Relaxed structures: PbTiO3

Biaxial strain was applied to PbTiO3 in the (100) plane. Positive strain is tensile. The atoms and the rest of the lattice relaxed, so that the only stress is the imposed one.

PbTiO3 (P4mm), relaxed in LDA (VASP):
{"group": "P4mm", "cell": {"a": 3.865, "c": 4.032}, "sites": [["O", "1b", 0.5, 0.5, 0.0144], ["O", "2c", 0, 0.5, 0.5019], ["Pb", "1a", 0, 0, 0.1024], ["Ti", "1b", 0.5, 0.5, 0.5697]]}

PbTiO3 (P4mm), relaxed in WC (SIESTA):
{"group": "P4mm", "cell": {"a": 3.906, "c": 4.032}, "sites": [["O", "1b", 0.5, 0.5, 0.0177], ["O", "2c", 0, 0.5, 0.5095], ["Pb", "1a", 0, 0, 0.0863], ["Ti", "1b", 0.5, 0.5, 0.567]]}

PbTiO3 (P4mm), +1.2% biaxial strain in the (100) plane, relaxed in LDA (VASP):
{"group": "Pmm2", "cell": {"a": 3.833, "b": 3.912, "c": 4.077}, "sites": [["O", "1b", 0, 0.5, 0.4966], ["O", "1c", 0.5, 0, 0.5022], ["O", "1d", 0.5, 0.5, 0.01], ["Pb", "1a", 0, 0, 0.1089], ["Ti", "1d", 0.5, 0.5, 0.5725]]}

PbTiO3 (P4mm), +1.2% biaxial strain in the (100) plane, relaxed in WC (SIESTA):
{"group": "Pmm2", "cell": {"a": 3.874, "b": 3.953, "c": 4.08}, "sites": [["O", "1b", 0, 0.5, 0.5033], ["O", "1c", 0.5, 0, 0.509], ["O", "1d", 0.5, 0.5, 0.0129], ["Pb", "1a", 0, 0, 0.0944], ["Ti", "1d", 0.5, 0.5, 0.5706]]}

PbTiO3 (P4mm), +2.4% biaxial strain in the (100) plane, relaxed in LDA (VASP):
{"group": "Pmm2", "cell": {"a": 3.802, "b": 3.958, "c": 4.126}, "sites": [["O", "1b", 0, 0.5, 0.4913], ["O", "1c", 0.5, 0, 0.5026], ["O", "1d", 0.5, 0.5, 0.0053], ["Pb", "1a", 0, 0, 0.1156], ["Ti", "1d", 0.5, 0.5, 0.5754]]}

PbTiO3 (P4mm), +2.4% biaxial strain in the (100) plane, relaxed in WC (SIESTA):
{"group": "Pmm2", "cell": {"a": 3.843, "b": 4.0, "c": 4.128}, "sites": [["O", "1b", 0, 0.5, 0.4975], ["O", "1c", 0.5, 0, 0.5085], ["O", "1d", 0.5, 0.5, 0.008], ["Pb", "1a", 0, 0, 0.1023], ["Ti", "1d", 0.5, 0.5, 0.5738]]}

PbTiO3 (P4mm), +3.6% biaxial strain in the (100) plane, relaxed in LDA (VASP):
{"group": "Pmm2", "cell": {"a": 3.771, "b": 4.005, "c": 4.174}, "sites": [["O", "1b", 0, 0.5, 0.4862], ["O", "1c", 0.5, 0, 0.5031], ["O", "1d", 0.5, 0.5, 0.0008], ["Pb", "1a", 0, 0, 0.122], ["Ti", "1d", 0.5, 0.5, 0.5781]]}

PbTiO3 (P4mm), +3.6% biaxial strain in the (100) plane, relaxed in WC (SIESTA):
{"group": "Pmm2", "cell": {"a": 3.813, "b": 4.047, "c": 4.177}, "sites": [["O", "1b", 0, 0.5, 0.4916], ["O", "1c", 0.5, 0, 0.5083], ["O", "1d", 0.5, 0.5, 0.0034], ["Pb", "1a", 0, 0, 0.1099], ["Ti", "1d", 0.5, 0.5, 0.5771]]}

PbTiO3 (P4mm), +3.6% biaxial strain in the (100) plane, other dimensions held, relaxed in LDA (VASP):
{"group": "Pmm2", "cell": {"a": 3.865, "b": 4.005, "c": 4.174}, "sites": [["O", "1b", 0, 0.5, 0.4901], ["O", "1c", 0.5, 0, 0.4982], ["O", "1d", 0.5, 0.5, 0.9974], ["Pb", "1a", 0, 0, 0.1284], ["Ti", "1d", 0.5, 0.5, 0.5761]]}

PbTiO3 (P4mm), +3.6% biaxial strain in the (100) plane, other dimensions held, relaxed in WC (SIESTA):
{"group": "Pmm2", "cell": {"a": 3.907, "b": 4.047, "c": 4.177}, "sites": [["O", "1b", 0, 0.5, 0.495], ["O", "1c", 0.5, 0, 0.503], ["O", "1d", 0.5, 0.5, 0.0001], ["Pb", "1a", 0, 0, 0.1165], ["Ti", "1d", 0.5, 0.5, 0.5756]]}
